Hexagonal RbCoP3O9 from first principles

The starting structure is that of KCoP3O9 (P-6c2), with K replaced by Rb.

Method
VASP relaxed the atoms and the lattice in PBE+U, with PBE PAW potentials (O, P, Co, Rb_sv), a 520 eV cutoff, Gaussian smearing of 0.05 eV, U = 3.32 eV on Co d and 4×4×2 k-points along the computed cell's own vectors. r2SCAN was run once at that geometry, with no U, from the same starting spins. The spins are collinear and spin–orbit coupling is left out, so no moment has an orbital part. An atom's moment is the part within a sphere round it, so the atoms' moments needn't add up to the cell's. In a test, such moments on V to Ni lay typically 0.2 to 0.4 μB from measured ordered moments. In a test, a search of spin orders like the one below ended with antiparallel spins for three in four known antiferromagnets, and with parallel ones for seven in eight ferromagnets.

Computing times, on virtual CPUs of a shared Intel Xeon server
Method | k-points | Work | Runs | Total CPU time
PBE+U (VASP) | 4×4×2 | 1 cell of 28 atoms, relaxed | 4 | 62 min
r2SCAN (VASP) | 4×4×2 | 1 cell of 28 atoms, fixed geometry | 1 | 48 min
A total includes any relaxation, mostly from another method's geometry, and further runs for band edges, spin states, other properties or references, whose cells and meshes can differ.

The PBE+U formation energy is against the pure elements, each relaxed by the same method but with no U on Co. It includes the fitted corrections of Wang et al. (2021) that the Materials Project uses: −0.687 eV for each O and −1.638 eV for each Co. In a test on known compounds, such values lay typically 0.05 eV per atom from measured enthalpies, and over 0.18 in one case of ten. It doesn't show whether the crystal is stable against other compounds.

Results
Property | Method and value
Net spin moment of the 28-atom cell | PBE+U gives 0.00 μB, r2SCAN gives 0.00 μB
Formation energy | PBE+U gives −2.513 eV/atom
Volume | PBE+U gives 14.31 Å³ per atom

In PBE+U the state given has antiparallel spins that cancel, and a gap at the computed k-points. Its spins started with sizes of 4 μB on Co. The crystal was first relaxed from a start with parallel spins, and one other pattern of signs was then tried at that geometry. That lay 2 meV per atom of Co below the first state, so it was relaxed in its turn and is the one given. The first had parallel spins, with a net moment of 6.00 μB for this cell. So small a difference leaves the true order open. The relaxation kept the symmetry of the atoms and their starting spins. Any distortions of under 0.02 Å were then averaged out.

Structure
The crystal is hexagonal (P-6c2). Its 28-atom cell in POSCAR format:
RbCoP3O9
1.0
6.8123 0 0
-3.4062 5.8996 0
0 0 9.9723
O P Co Rb
18 6 2 2
Direct
0.8175 0.0547 0.25
0.9453 0.7628 0.25
0.2372 0.1825 0.25
0.8175 0.7628 0.75
0.9453 0.1825 0.75
0.2372 0.0547 0.75
0.5966 0.6823 0.1209
0.3177 0.9143 0.1209
0.0857 0.4034 0.1209
0.5966 0.6823 0.3791
0.3177 0.9143 0.3791
0.0857 0.4034 0.3791
0.5966 0.9143 0.6209
0.3177 0.4034 0.6209
0.0857 0.6823 0.6209
0.5966 0.9143 0.8791
0.3177 0.4034 0.8791
0.0857 0.6823 0.8791
0.718 0.7837 0.25
0.2163 0.9343 0.25
0.0657 0.282 0.25
0.718 0.9343 0.75
0.2163 0.282 0.75
0.0657 0.7837 0.75
0.3333 0.6667 0
0.3333 0.6667 0.5
0.6667 0.3333 0.5
0.6667 0.3333 0

Spin moments in μB, in the same order of atoms:
PBE+U: 0.00 0.00 0.00 0.00 0.00 0.00 0.02 0.02 0.02 −0.02 −0.02 −0.02 −0.02 −0.02 −0.02 0.02 0.02 0.02 0.00 0.00 0.00 0.00 0.00 0.00 2.80 −2.80 0.00 0.00
r2SCAN: 0.00 0.00 0.00 0.00 0.00 0.00 0.03 0.03 0.03 −0.03 −0.03 −0.03 −0.03 −0.03 −0.03 0.03 0.03 0.03 0.00 0.00 0.00 0.00 0.00 0.00 2.74 −2.74 0.00 0.00